Nb4Co6GaGe (P-6m2)

This crystal was modelled from Nb2Co3Si (P63/mmc) by making a 2 + 2 superlattice of Si and Ge (0001) planes, then replacing Si by Ga.

How was it computed?
VASP relaxed the cell in r2SCAN, with PBE PAW potentials (Co, Ga_d, Ge_d, Nb_sv), a 500 eV cutoff, Gaussian smearing of 0.1 eV. A copy was also relaxed with PBEsol (VASP) and the machine-learned potential PET-OMat-S.

Computing times, on virtual CPUs of a shared Intel Xeon server
Method | k-points | One run
r2SCAN (VASP) | 8×8×2 | not given
r2SCAN (GPAW) | 8×8×2 | 54 min on 8 CPUs
PBEsol (VASP) | 8×8×2 | not given
PET-OMat-S | n/a | under 1 s on 1 CPU
One run is the wall time to compute the 24-atom cell from scratch, at fixed geometry with those k-points, plus any analysis of its bands, orbitals and charges, which differs between methods.

The properties listed below are for a state with no moment on Co. The density of states is a broadened average over interpolated bands, and can be 20% or more from the value at the Fermi level itself.

Where are the atoms?
{"space_group": "P-6m2 (No. 187)", "abc_angstrom": [4.86, 4.86, 15.195], "angles": [90, 90, 120], "sites": [["Ge", "2g", 0, 0, 0.1242], ["Ga", "2g", 0, 0, 0.3742], ["Co", "3j", 0.345, 0.1725, 0], ["Co", "3k", 0.3437, 0.1719, 0.5], ["Co", "6n", 0.1722, 0.3444, 0.249], ["Nb", "2h", 0.3333, 0.6667, 0.0934], ["Nb", "2h", 0.3333, 0.6667, 0.405], ["Nb", "2i", 0.6667, 0.3333, 0.3457], ["Nb", "2i", 0.6667, 0.3333, 0.1573]]}

What is known of its stability?
At 0 K, PET-OMat-S finds a vibration that is very soft or unstable.

What does the calculation predict?
Property | Method and value
Formation energy (eV/atom) | r2SCAN gives −0.198, PBEsol gives −0.347, PET-OMat-S gives −0.289
Volume per atom (Å³) | r2SCAN gives 12.95, PBEsol gives 12.76, PET-OMat-S gives 13.30
Bulk modulus (GPa) | PET-OMat-S gives 189
Density of states within 0.4 eV of E_F (states/eV per atom) | r2SCAN gives 1.14, PBEsol gives 1.21

It has no band gap in r2SCAN, and the states at the Fermi level are mainly Co d and Nb d.